Relaxed structures: Au2Pb

In Au2Pb, every Pb atom was replaced by Na or Bi. Each began in the structure of Au2Pb, and the atoms and the lattice relaxed within its symmetry.

Au2Pb (Fd-3m), relaxed in PBEsol (VASP):
{"group": "Fd-3m", "origin": 2, "cell": {"a": 7.954}, "sites": [["Au", "16c", 0, 0, 0], ["Pb", "8b", 0.125, 0.125, 0.625]]}

Au2Na (Fd-3m), held on the lattice of Au2Pb, relaxed in PBEsol (VASP):
{"group": "Fd-3m", "origin": 2, "cell": {"a": 7.951}, "sites": [["Au", "16c", 0, 0, 0], ["Na", "8b", 0.125, 0.125, 0.625]]}

Au2Na (Fd-3m), held on the lattice of Au2Pb, relaxed in PBE (Quantum ESPRESSO):
{"group": "Fd-3m", "origin": 2, "cell": {"a": 8.103}, "sites": [["Au", "16c", 0, 0, 0], ["Na", "8b", 0.125, 0.125, 0.625]]}
